Relaxed structures: ZnO

Shear strain was applied to ZnO between [110] and [001]. The strain is the decrease of the right angle between them, in hundredths of a radian. Only the atoms relaxed in the strained cells.

ZnO (Fm-3m), +1.5% shear strain between [110] and [001], relaxed in PBE (VASP):
{"group": "C2/m", "cell": {"a": 5.276, "b": 3.068, "c": 3.068, "beta": 124.69}, "sites": [["O", "2d", 0, 0.5, 0.5], ["Zn", "2a", 0, 0, 0]]}

ZnO (Fm-3m), +3% shear strain between [110] and [001], relaxed in PBE (VASP):
{"group": "C2/m", "cell": {"a": 5.238, "b": 3.068, "c": 3.068, "beta": 124.11}, "sites": [["O", "2d", 0, 0.5, 0.5], ["Zn", "2a", 0, 0, 0]]}

ZnO (Fm-3m), +4.5% shear strain between [110] and [001], relaxed in PBE (VASP):
{"group": "C2/m", "cell": {"a": 5.201, "b": 3.068, "c": 3.068, "beta": 123.54}, "sites": [["O", "2d", 0, 0.5, 0.5], ["Zn", "2a", 0, 0, 0]]}
